Relaxed structures: Hf2Ti3Al2C3

One point defect at a time was put into Hf2Ti3Al2C3: Ti vacancy (site 1 of 3); Hf vacancy (6-fold site). The perfect cell has 40 atoms. Its lattice was held, and the atoms relaxed.

A neutral Ti vacancy (site 1 of 3) in Hf2Ti3Al2C3 (R3m), 40-atom cell, relaxed in r2SCAN:
{"group": "R3m", "cell": {"a": 6.325, "c": 49.447}, "sites": [["Al", "3a", 0, 0, 0.0996], ["Al", "3a", 0, 0, 0.9025], ["Al", "9b", 0.1673, 0.3345, 0.4329], ["Al", "9b", 0.169, 0.3381, 0.2352], ["C", "3a", 0, 0, 0.3596], ["C", "3a", 0, 0, 0.5005], ["C", "3a", 0, 0, 0.636], ["C", "9b", 0.0006, 0.5003, 0.3601], ["C", "9b", 0.0126, 0.5063, 0.637], ["C", "9b", 0.1668, 0.3335, 0.834], ["Hf", "3a", 0, 0, 0.7179], ["Hf", "3a", 0, 0, 0.9997], ["Hf", "9b", 0.004, 0.502, 0.998], ["Hf", "9b", 0.1672, 0.3344, 0.0517], ["Ti", "3a", 0, 0, 0.1903], ["Ti", "3a", 0, 0, 0.8116], ["Ti", "9b", 0.0003, 0.5001, 0.8115], ["Ti", "9b", 0.1667, 0.3334, 0.5235], ["Ti", "9b", 0.1716, 0.3433, 0.6163]]}

A neutral Ti vacancy (site 1 of 3) in Hf2Ti3Al2C3 (R3m), 40-atom cell, relaxed in PBEsol:
{"group": "R3m", "cell": {"a": 6.288, "c": 49.145}, "sites": [["Al", "3a", 0, 0, 0.0997], ["Al", "3a", 0, 0, 0.9026], ["Al", "9b", 0.1671, 0.3341, 0.433], ["Al", "9b", 0.1679, 0.3359, 0.2353], ["C", "3a", 0, 0, 0.3595], ["C", "3a", 0, 0, 0.5008], ["C", "3a", 0, 0, 0.6359], ["C", "9b", 0.0004, 0.5002, 0.3599], ["C", "9b", 0.0107, 0.5053, 0.6366], ["C", "9b", 0.1667, 0.3335, 0.8342], ["Hf", "3a", 0, 0, 0.7178], ["Hf", "3a", 0, 0, 0.9995], ["Hf", "9b", 0.0036, 0.5018, 0.9979], ["Hf", "9b", 0.1672, 0.3345, 0.0516], ["Ti", "3a", 0, 0, 0.1904], ["Ti", "3a", 0, 0, 0.8118], ["Ti", "9b", 0.0001, 0.5001, 0.8118], ["Ti", "9b", 0.1669, 0.3338, 0.5237], ["Ti", "9b", 0.1712, 0.3424, 0.6161]]}

A neutral Hf vacancy (6-fold site) in Hf2Ti3Al2C3 (R3m), 40-atom cell, relaxed in r2SCAN:
{"group": "R3m", "cell": {"a": 6.325, "c": 49.447}, "sites": [["Al", "3a", 0, 0, 0.4025], ["Al", "3a", 0, 0, 0.5997], ["Al", "9b", 0.0107, 0.5053, 0.5999], ["Al", "9b", 0.1712, 0.3424, 0.7357], ["C", "3a", 0, 0, 0.0011], ["C", "3a", 0, 0, 0.137], ["C", "3a", 0, 0, 0.8592], ["C", "9b", 0.0113, 0.5057, 0.8614], ["C", "9b", 0.1667, 0.3334, 0.3344], ["C", "9b", 0.1723, 0.3446, 0.4681], ["Hf", "3a", 0, 0, 0.2189], ["Hf", "9b", 0.0055, 0.5027, 0.2168], ["Hf", "9b", 0.1671, 0.3343, 0.8318], ["Ti", "3a", 0, 0, 0.3116], ["Ti", "3a", 0, 0, 0.6908], ["Ti", "3a", 0, 0, 0.7809], ["Ti", "9b", 0, 0.5, 0.3119], ["Ti", "9b", 0.0001, 0.5001, 0.6904], ["Ti", "9b", 0.1713, 0.3425, 0.1163]]}

A neutral Hf vacancy (6-fold site) in Hf2Ti3Al2C3 (R3m), 40-atom cell, relaxed in PBEsol:
{"group": "R3m", "cell": {"a": 6.288, "c": 49.145}, "sites": [["Al", "3a", 0, 0, 0.4026], ["Al", "3a", 0, 0, 0.5998], ["Al", "9b", 0.0079, 0.5039, 0.6], ["Al", "9b", 0.17, 0.3401, 0.7357], ["C", "3a", 0, 0, 0.0011], ["C", "3a", 0, 0, 0.1367], ["C", "3a", 0, 0, 0.8592], ["C", "9b", 0.0102, 0.5051, 0.8611], ["C", "9b", 0.1667, 0.3334, 0.3345], ["C", "9b", 0.1718, 0.3436, 0.4681], ["Hf", "3a", 0, 0, 0.2187], ["Hf", "9b", 0.0052, 0.5026, 0.2168], ["Hf", "9b", 0.167, 0.3341, 0.8317], ["Ti", "3a", 0, 0, 0.3117], ["Ti", "3a", 0, 0, 0.6908], ["Ti", "3a", 0, 0, 0.7811], ["Ti", "9b", 0.0001, 0.5, 0.6904], ["Ti", "9b", 0.0001, 0.5001, 0.3121], ["Ti", "9b", 0.171, 0.342, 0.1162]]}
